Trigonal Al5N3As2 from first principles

This crystal was modelled from Ga5N3P2 (R3m; itself made from GaN by substitution) by replacing P by As, then replacing Ga by Al.

Method
Structure relaxed by PBEsol in our DFT code. Relaxed separately: the machine-learned potential PET-OMat-S and r2SCAN (VASP).

Computing times, on virtual CPUs of a shared AMD EPYC server
Method | k-points | One run
PBEsol (our DFT code) | 11×11×11 | 2.1 min on 1 CPU
mTASK (VASP) | 11×11×11 | not given
r2SCAN (VASP) | 11×11×11 | not given
HISS (our DFT code) | 6×6×6 | 51 s on 4 CPUs
HSE06 (our DFT code) | 6×6×6 | 49 s on 4 CPUs
PET-OMat-S | n/a | under 1 s on 1 CPU
One run is the wall time to compute the 10-atom cell from scratch, at fixed geometry with those k-points, plus any analysis of its bands, orbitals and charges, which differs between methods.

The cell's proportions changed by 30% as it relaxed. A machine-learned potential finds that this structure, once disturbed, distorts and gains at least 77 meV per atom. The density of states is a broadened average over interpolated bands, and can be 20% or more from the value at the Fermi level itself. A review of the runs doubts the density of states, volume per atom and formation energy from r2SCAN (VASP), as this method may have relaxed the cell to another structure than the given one.

Structure
data_Al5N3As2
_symmetry_space_group_name_H-M 'R3m'
_symmetry_Int_Tables_number 160
_cell_length_a 3.1
_cell_length_b 3.1
_cell_length_c 50.98
_cell_angle_alpha 90
_cell_angle_beta 90
_cell_angle_gamma 120
loop_
_atom_site_label
_atom_site_fract_x
_atom_site_fract_y
_atom_site_fract_z
N1 0 0 0.6483
N2 0 0 0.2657
N3 0 0 0.0312
As1 0 0 0.8615
As2 0 0 0.4264
Al1 0 0 0.9941
Al2 0 0 0.6112
Al3 0 0 0.2287
Al4 0 0 0.8056
Al5 0 0 0.3772

Stability
At 0 K, PET-OMat-S finds it unstable against strain.

Properties
Formation energy (eV/atom): PBEsol gives −0.706, PET-OMat-S gives −0.723, r2SCAN gives −0.809
Volume per atom (Å³): PBEsol gives 14.14, PET-OMat-S gives 14.36, r2SCAN gives 14.74
Density of states at E_F (states/eV per atom): PBEsol gives 0.27, r2SCAN gives 0.15

It has no band gap in PBEsol, and the states at the Fermi level are mainly As p and Al p.